Relaxed structures: Cs2Li2ThSe4

One point defect at a time was put into Cs2Li2ThSe4: Se vacancy (4-fold site); Se vacancy (3-fold site); Li-on-Se antisite (3-fold site). The perfect cell has 27 atoms. Its lattice was held, and the atoms relaxed.

Cs2Li2ThSe4 (C2/m), relaxed in r2SCAN:
{"group": "C2/m", "cell": {"a": 15.946, "b": 4.396, "c": 8.322, "beta": 109.02}, "sites": [["Cs", "4i", 0.1399, 0, 0.5644], ["Li", "4i", 0.1816, 0.5, 0.9864], ["Se", "4i", 0.0185, 0.5, 0.7773], ["Se", "4i", 0.1919, 0, 0.1516], ["Th", "2a", 0, 0, 0]]}

Cs2Li2ThSe4 (C2/m), relaxed in PBEsol:
{"group": "C2/m", "cell": {"a": 15.748, "b": 4.351, "c": 8.153, "beta": 108.96}, "sites": [["Cs", "4i", 0.1397, 0, 0.5662], ["Li", "4i", 0.1808, 0.5, 0.9858], ["Se", "4i", 0.0176, 0.5, 0.7743], ["Se", "4i", 0.1924, 0, 0.1544], ["Th", "2a", 0, 0, 0]]}

A neutral Se vacancy (4-fold site) in Cs2Li2ThSe4 (C2/m), 27-atom cell, spin-polarized, relaxed in r2SCAN:
26
Lattice="2.7122 -4.3963 -7.8673 -5.2609 2.1982 -7.8676 7.9731 6.5945 0.0002" pbc="T T T"
Cs 2.004 -0.001 -12.301
Cs 2.032 4.4 -12.328
Cs 6.114 4.398 -11.273
Se 3.615 2.204 -9.613
Se 3.616 6.589 -9.61
Se 0.031 4.396 -9.098
Se 0.066 0.003 -9.045
Se 8.042 2.195 -9.046
Li -2.332 -0.11 -7.951
Li 5.641 2.307 -7.956
Li -2.34 4.394 -7.957
Th 2.719 0.002 -7.873
Th -5.252 2.196 -7.868
Th 2.644 4.396 -7.92
Li 7.74 0.011 -7.763
Li -0.233 2.186 -7.76
Li 7.793 4.397 -7.804
Se 5.374 0.032 -6.68
Se -2.599 2.165 -6.676
Se 1.804 -2.197 -6.117
Se 1.844 2.223 -6.118
Se 1.84 6.568 -6.119
Cs -0.681 0.004 -4.431
Cs 3.403 -0.022 -3.43
Cs 3.387 4.416 -3.413
Se 0.91 2.197 -1.749

A neutral Se vacancy (4-fold site) in Cs2Li2ThSe4 (C2/m), 27-atom cell, spin-polarized, relaxed in PBEsol:
26
Lattice="2.6637 -4.3506 -7.7055 -5.2101 2.1753 -7.7206 7.8738 6.526 0.0151" pbc="T T T"
Cs 1.977 0.001 -12.052
Cs 2.029 4.34 -12.079
Cs 6.005 4.355 -11.044
Se 3.555 2.197 -9.438
Se 3.556 6.504 -9.438
Se 0.042 0.005 -8.884
Se 7.919 2.168 -8.877
Se -0.01 4.351 -8.947
Li -2.319 -0.062 -7.814
Li 5.554 2.237 -7.804
Li -2.354 4.35 -7.793
Th 2.546 4.351 -7.776
Th 2.669 0.002 -7.707
Th -5.201 2.174 -7.723
Li 7.638 0.011 -7.579
Li -0.236 2.164 -7.59
Li 7.73 4.35 -7.639
Se 5.294 0.035 -6.502
Se -2.579 2.14 -6.515
Se 1.774 -2.176 -5.956
Se 1.818 2.213 -5.961
Se 1.814 6.49 -5.964
Cs -0.638 0.013 -4.338
Cs 3.324 -0.025 -3.351
Cs 3.302 4.37 -3.33
Se 0.89 2.176 -1.743

A neutral Se vacancy (3-fold site) in Cs2Li2ThSe4 (C2/m), 27-atom cell, spin-polarized, relaxed in r2SCAN:
26
Lattice="2.7122 -4.3963 -7.8673 -5.2609 2.1982 -7.8676 7.9731 6.5945 0.0002" pbc="T T T"
Se 4.538 2.22 -13.995
Cs 2.038 -0.002 -12.317
Cs 2.005 4.377 -12.301
Cs 6.116 4.38 -11.275
Se 3.603 2.189 -9.617
Se 3.603 6.605 -9.634
Se 0.062 4.397 -9.06
Se 0.048 -0.011 -9.032
Se 8.021 2.209 -9.028
Li -2.348 0.012 -7.962
Li 5.625 2.187 -7.954
Li -2.321 4.397 -7.995
Th 2.715 -4.359 -7.906
Th 2.714 -0.037 -7.907
Th 2.713 4.397 -7.866
Li 7.756 -0.004 -7.747
Li -0.215 2.202 -7.749
Li 7.778 4.397 -7.742
Se 5.332 -0.036 -6.659
Se -2.643 2.233 -6.659
Se 5.371 4.399 -6.67
Se 1.827 2.178 -6.13
Cs -0.707 0.02 -4.441
Cs 3.419 0.003 -3.428
Cs 3.422 4.405 -3.441
Se 0.939 2.197 -1.812

A neutral Se vacancy (3-fold site) in Cs2Li2ThSe4 (C2/m), 27-atom cell, spin-polarized, relaxed in PBEsol:
26
Lattice="2.6637 -4.3506 -7.7055 -5.2101 2.1753 -7.7206 7.8738 6.526 0.0151" pbc="T T T"
Se 4.456 2.198 -13.669
Cs 1.999 -0.001 -12.091
Cs 1.969 4.337 -12.059
Cs 6.009 4.339 -11.028
Se 3.539 2.185 -9.454
Se 3.539 6.519 -9.467
Se 0.041 -0.009 -8.88
Se 7.914 2.186 -8.861
Se 0.037 4.351 -8.894
Li -2.332 -0.001 -7.82
Th 2.676 0.025 -7.76
Li 5.542 2.177 -7.798
Li -2.329 4.35 -7.839
Th 2.663 4.352 -7.701
Li 7.651 -0.002 -7.572
Li -0.222 2.179 -7.589
Li 7.7 4.351 -7.535
Se 5.25 -0.024 -6.5
Se -2.624 2.199 -6.515
Se 5.292 4.353 -6.505
Se 1.792 2.154 -5.964
Cs -0.696 0.012 -4.371
Cs 3.356 4.354 -3.354
Cs 3.358 0.004 -3.346
Se 0.877 2.173 -1.751
Th 0.013 -0.025 -0.052

A neutral Li-on-Se antisite (3-fold site) in Cs2Li2ThSe4 (C2/m), 27-atom cell, spin-polarized, relaxed in r2SCAN:
27
Lattice="2.7122 -4.3963 -7.8673 -5.2609 2.1982 -7.8676 7.9731 6.5945 0.0002" pbc="T T T"
Se 4.495 2.194 -13.923
Cs 2.053 -0.022 -12.363
Cs 1.867 4.219 -12.273
Cs 6.247 4.172 -11.267
Se 3.742 6.567 -10.055
Se 3.638 2.212 -9.654
Se 3.549 -2.189 -9.598
Se 0.085 0.001 -9.107
Se 0.054 4.462 -9.056
Se 8.016 2.148 -9.014
Li -2.272 -0.01 -8.127
Li -2.39 4.401 -7.996
Th 2.753 4.538 -7.951
Th 2.751 8.559 -8.016
Th 2.719 0.082 -7.933
Li 5.624 2.203 -7.948
Li -0.183 2.238 -7.794
Li 7.799 4.385 -7.791
Li 7.717 -0.016 -7.69
Se -2.624 2.178 -6.773
Se 5.412 4.449 -6.727
Se 5.299 -0.04 -6.643
Se 1.84 2.262 -6.172
Li 1.713 -2.264 -5.122
Cs -0.815 0.195 -4.448
Cs 3.386 4.396 -3.485
Cs 3.466 0.23 -3.359

A neutral Li-on-Se antisite (3-fold site) in Cs2Li2ThSe4 (C2/m), 27-atom cell, spin-polarized, relaxed in PBEsol:
27
Lattice="2.6637 -4.3506 -7.7055 -5.2101 2.1753 -7.7206 7.8738 6.526 0.0151" pbc="T T T"
Se 4.465 2.183 -13.669
Cs 2.032 -0.003 -12.134
Cs 1.856 4.195 -12.045
Cs 6.116 4.161 -10.991
Se 3.623 6.5 -9.733
Se 3.499 -2.157 -9.459
Se 3.578 2.189 -9.52
Se 0.046 0.007 -8.933
Se 0.036 4.39 -8.89
Se 7.901 2.139 -8.847
Li -2.306 -0.009 -7.934
Li -2.377 4.367 -7.851
Th 2.696 8.567 -7.852
Th 2.67 0.089 -7.799
Li 5.535 2.17 -7.798
Th 2.692 4.392 -7.771
Li -0.208 2.198 -7.612
Li 7.712 4.35 -7.582
Li 7.637 -0.014 -7.535
Se -2.626 2.182 -6.593
Se 5.313 4.377 -6.557
Se 5.217 -0.033 -6.494
Se 1.793 2.2 -5.986
Li 1.76 -2.233 -5.118
Cs -0.801 0.159 -4.374
Cs 3.323 4.348 -3.404
Cs 3.401 0.193 -3.272
